Relaxed structures: PbHfO3

Films of PbHfO3 with (010) faces were cut to different thicknesses. Each has the bulk's composition, and bare surfaces. Indices refer to the conventional cell of the ordered crystal (P21/m). The in-plane lattice was held at the bulk's, and all atoms relaxed.

PbHfO3 (P21/m), relaxed in HSE06:
{"group": "P2_1/m", "cell": {"a": 5.389, "b": 3.45, "c": 8.327, "beta": 102.61}, "sites": [["Hf", "2e", 0.2296, 0.75, 0.9192], ["O", "2e", 0.0422, 0.75, 0.1126], ["O", "2e", 0.0652, 0.75, 0.6546], ["O", "2e", 0.4388, 0.25, 0.8857], ["Pb", "2e", 0.2138, 0.75, 0.3909]]}

The (010) surface of PbHfO3 (P21/m), 5.1 Å film, relaxed in HSE06:
15
Lattice="8.3259 -0.0195 0 -1.164 5.2618 0 0 0 16.4302" pbc="T T F"
O -0.446 5.19 6.121
Pb 2.436 1.271 6.19
O 5.668 0.459 6.385
Hf 7.493 1.078 6.661
O 0.671 2.649 6.748
O 2.687 0.139 8.215
O 6.903 2.322 8.215
Hf -0.03 3.919 8.215
Pb 3.916 4.555 8.215
O 6.508 5.072 8.215
O 0.671 2.649 9.682
Hf 7.493 1.078 9.769
O 5.668 0.459 10.046
Pb 2.436 1.271 10.24
O -0.446 5.19 10.31

The (010) surface of PbHfO3 (P21/m), 5.1 Å film, relaxed in PBEsol:
15
Lattice="8.2701 -0.0006 0 -1.1443 5.2265 0 0 0 16.4302" pbc="T T F"
Pb 2.456 1.267 6.212
O -0.419 5.109 6.21
O 5.607 0.506 6.36
Hf 7.442 1.098 6.671
O 0.68 2.627 6.752
O 2.721 0.136 8.215
O 6.845 2.335 8.215
Hf -0.04 3.924 8.215
Pb 3.901 4.539 8.215
O 6.406 5.036 8.215
O 0.68 2.627 9.678
Hf 7.442 1.098 9.759
O 5.607 0.506 10.07
Pb 2.456 1.267 10.219
O -0.419 5.109 10.22

The (010) surface of PbHfO3 (P21/m), 5.1 Å film, relaxed in r2SCAN:
15
Lattice="8.31 0.0209 0 -1.1363 5.2508 0 0 0 16.4302" pbc="T T F"
O -0.421 5.166 6.148
Pb 2.453 1.267 6.19
O 5.649 0.502 6.384
Hf 7.476 1.125 6.663
O 0.691 2.644 6.754
O 2.702 0.142 8.215
O 6.888 2.376 8.215
Hf -0.014 3.925 8.215
Pb 3.938 4.552 8.215
O 6.499 5.106 8.215
O 0.691 2.644 9.676
Hf 7.476 1.125 9.768
O 5.649 0.502 10.046
Pb 2.453 1.267 10.24
O -0.421 5.166 10.282

The (010) surface of PbHfO3 (P21/m), 6.9 Å film, relaxed in HSE06:
20
Lattice="8.3259 -0.0195 0 -1.164 5.2618 0 0 0 18.1454" pbc="T T F"
O 5.632 0.377 6.283
Pb 2.434 1.196 6.262
O -0.483 5.102 6.316
Hf 7.396 1.008 6.83
O 0.613 2.521 6.833
Pb 3.983 4.223 7.926
Hf -0.145 3.978 8.094
O 1.727 5.13 8.095
O 6.787 2.31 8.268
O 6.258 4.99 8.337
O 0.904 0.252 9.808
O 0.375 2.933 9.878
O 5.435 0.112 10.051
Hf 7.307 1.264 10.051
Pb 3.178 1.02 10.22
O 6.549 2.722 11.313
Hf -0.234 4.234 11.315
O 7.645 0.14 11.83
Pb 4.728 4.046 11.883
O 1.53 4.865 11.863

The (010) surface of PbHfO3 (P21/m), 6.9 Å film, relaxed in PBEsol:
20
Lattice="8.2701 -0.0006 0 -1.1443 5.2265 0 0 0 18.1454" pbc="T T F"
O 5.573 0.393 6.278
Pb 2.45 1.194 6.282
O -0.471 5.055 6.321
Hf 7.34 1.017 6.839
O 0.62 2.505 6.84
Pb 3.96 4.179 7.928
Hf -0.139 3.951 8.097
O 1.742 5.09 8.115
O 6.727 2.323 8.27
O 6.219 4.969 8.352
O 0.906 0.257 9.794
O 0.399 2.903 9.876
O 5.383 0.136 10.03
Hf 7.265 1.275 10.048
Pb 3.166 1.047 10.218
O 6.506 2.721 11.306
Hf -0.214 4.209 11.306
O 7.597 0.171 11.824
Pb 4.676 4.032 11.863
O 1.553 4.833 11.868

The (010) surface of PbHfO3 (P21/m), 6.9 Å film, relaxed in r2SCAN:
20
Lattice="8.31 0.0209 0 -1.1363 5.2508 0 0 0 18.1454" pbc="T T F"
O 5.611 0.406 6.291
Pb 2.452 1.183 6.253
O -0.462 5.076 6.316
Hf 7.378 1.039 6.834
O 0.639 2.504 6.85
Pb 4.007 4.212 7.937
Hf -0.121 3.967 8.094
O 1.757 5.12 8.1
O 6.774 2.354 8.264
O 6.267 5.017 8.345
O 0.907 0.255 9.8
O 0.4 2.918 9.881
O 5.417 0.152 10.045
Hf 7.295 1.305 10.052
Pb 3.167 1.06 10.208
O 6.535 2.768 11.295
Hf -0.204 4.232 11.311
O 7.635 0.195 11.83
Pb 4.722 4.089 11.892
O 1.563 4.865 11.854

The (010) surface of PbHfO3 (P21/m), 8.6 Å film, relaxed in HSE06:
25
Lattice="8.3259 -0.0195 0 -1.164 5.2618 0 0 0 19.8605" pbc="T T F"
Pb 2.422 1.208 6.128
O 5.676 0.485 6.284
O -0.474 5.101 6.283
Hf 7.468 1.056 6.784
O 0.702 2.547 6.872
Pb 3.953 4.376 7.952
O 1.702 5.242 8.012
Hf -0.1 4.019 8.182
O 6.881 2.338 8.273
O 6.335 5.028 8.311
O 0.983 0.172 9.93
O 5.35 0.359 9.93
Hf 7.414 1.188 9.93
Pb 2.941 1.325 9.93
O 0.457 2.93 9.93
O 6.335 5.028 11.55
O 6.881 2.338 11.588
Hf -0.1 4.019 11.679
O 1.702 5.242 11.848
Pb 3.953 4.376 11.908
O 0.702 2.547 12.988
Hf 7.468 1.056 13.077
O 5.676 0.485 13.577
O -0.474 5.101 13.577
Pb 2.422 1.208 13.732

The (010) surface of PbHfO3 (P21/m), 8.6 Å film, relaxed in PBEsol:
25
Lattice="8.2701 -0.0006 0 -1.1443 5.2265 0 0 0 19.8605" pbc="T T F"
Pb 2.437 1.212 6.153
O 5.618 0.502 6.28
O -0.462 5.056 6.298
Hf 7.411 1.069 6.796
O 0.705 2.539 6.888
Pb 3.94 4.329 7.958
O 1.718 5.199 8.031
Hf -0.092 4 8.189
O 6.816 2.352 8.281
O 6.289 5.007 8.325
O 0.978 0.177 9.93
O 5.294 0.376 9.93
Hf 7.379 1.216 9.93
Pb 2.968 1.343 9.93
O 0.473 2.904 9.93
O 6.289 5.007 11.536
O 6.816 2.352 11.58
Hf -0.092 4 11.672
O 1.718 5.199 11.83
Pb 3.94 4.329 11.903
O 0.705 2.539 12.973
Hf 7.411 1.069 13.064
O 5.618 0.502 13.58
O -0.462 5.056 13.563
Pb 2.437 1.212 13.707

The (010) surface of PbHfO3 (P21/m), 8.6 Å film, relaxed in r2SCAN:
25
Lattice="8.31 0.0209 0 -1.1363 5.2508 0 0 0 19.8605" pbc="T T F"
Pb 2.438 1.204 6.128
O 5.655 0.523 6.291
O -0.454 5.085 6.287
Hf 7.448 1.097 6.789
O 0.723 2.541 6.894
Pb 3.981 4.367 7.957
O 1.731 5.229 8.018
Hf -0.077 4.019 8.184
O 6.862 2.388 8.275
O 6.341 5.062 8.318
O 0.983 0.184 9.93
O 5.331 0.39 9.93
Hf 7.405 1.239 9.93
Pb 2.954 1.349 9.93
O 0.474 2.926 9.93
O 6.341 5.062 11.542
O 6.862 2.388 11.585
Hf -0.077 4.019 11.676
O 1.731 5.229 11.843
Pb 3.981 4.367 11.904
O 0.723 2.541 12.966
Hf 7.448 1.097 13.072
O 5.655 0.523 13.57
O -0.454 5.085 13.573
Pb 2.438 1.204 13.732

The (010) surface of PbHfO3 (P21/m), 10.3 Å film, relaxed in HSE06:
30
Lattice="8.3259 -0.0195 0 -1.164 5.2618 0 0 0 21.5756" pbc="T T F"
Pb 2.37 1.154 6.156
O 5.636 0.42 6.266
O -0.522 5.056 6.297
Hf 7.412 1.001 6.823
O 0.629 2.497 6.863
Pb 3.935 4.273 7.88
O 1.669 5.136 8.017
Hf -0.161 3.957 8.166
O 6.816 2.281 8.295
O 6.286 4.965 8.336
O 0.922 0.19 9.928
O 5.328 0.272 9.866
Pb 3.025 1.169 9.944
O 0.354 2.914 9.938
Hf 7.361 1.155 10.011
O 6.807 2.329 11.638
Hf -0.199 4.087 11.564
Pb 4.137 4.074 11.631
O 6.24 5.052 11.647
O 1.834 4.971 11.71
O 0.876 0.277 13.24
O 0.346 2.961 13.28
Hf 7.322 1.286 13.41
O 5.493 0.106 13.559
Pb 3.227 0.97 13.695
O 6.533 2.746 14.712
Hf -0.25 4.241 14.753
O 7.684 0.187 15.278
O 1.526 4.822 15.31
Pb 4.792 4.088 15.42

The (010) surface of PbHfO3 (P21/m), 10.3 Å film, relaxed in PBEsol:
30
Lattice="8.2701 -0.0006 0 -1.1443 5.2265 0 0 0 21.5756" pbc="T T F"
Pb 2.384 1.153 6.183
O 5.577 0.438 6.266
O -0.51 5.006 6.316
Hf 7.355 1.01 6.84
O 0.633 2.483 6.882
Pb 3.919 4.226 7.89
O 1.685 5.091 8.038
Hf -0.153 3.932 8.178
O 6.754 2.291 8.311
O 6.239 4.94 8.353
O 0.916 0.185 9.92
O 5.284 0.289 9.868
Pb 3.023 1.193 9.946
O 0.381 2.878 9.945
Hf 7.316 1.172 10.016
O 6.745 2.348 11.631
Pb 4.103 4.033 11.63
Hf -0.191 4.054 11.56
O 1.842 4.937 11.708
O 6.209 5.041 11.656
O 0.887 0.286 13.223
O 0.372 2.935 13.265
Hf 7.278 1.294 13.398
O 5.441 0.135 13.538
Pb 3.206 1 13.686
O 6.493 2.743 14.694
Hf -0.229 4.216 14.736
O 7.636 0.22 15.26
O 1.548 4.788 15.31
Pb 4.742 4.073 15.393

The (010) surface of PbHfO3 (P21/m), 10.3 Å film, relaxed in r2SCAN:
30
Lattice="8.31 0.0209 0 -1.1363 5.2508 0 0 0 21.5756" pbc="T T F"
Pb 2.386 1.141 6.154
O 5.615 0.455 6.275
O -0.501 5.031 6.302
Hf 7.394 1.034 6.831
O 0.651 2.482 6.885
Pb 3.961 4.263 7.889
O 1.697 5.12 8.024
Hf -0.136 3.947 8.17
O 6.802 2.323 8.302
O 6.293 4.989 8.343
O 0.921 0.191 9.926
O 5.315 0.304 9.868
Pb 3.02 1.197 9.941
O 0.381 2.899 9.943
Hf 7.348 1.194 10.014
O 6.792 2.373 11.633
Hf -0.174 4.078 11.561
Pb 4.154 4.075 11.634
O 6.253 5.081 11.65
O 1.859 4.968 11.708
O 0.881 0.282 13.232
O 0.372 2.949 13.274
Hf 7.31 1.325 13.406
O 5.476 0.152 13.552
Pb 3.212 1.009 13.687
O 6.522 2.79 14.69
Hf -0.22 4.237 14.745
O 7.674 0.24 15.273
O 1.559 4.816 15.3
Pb 4.788 4.13 15.422
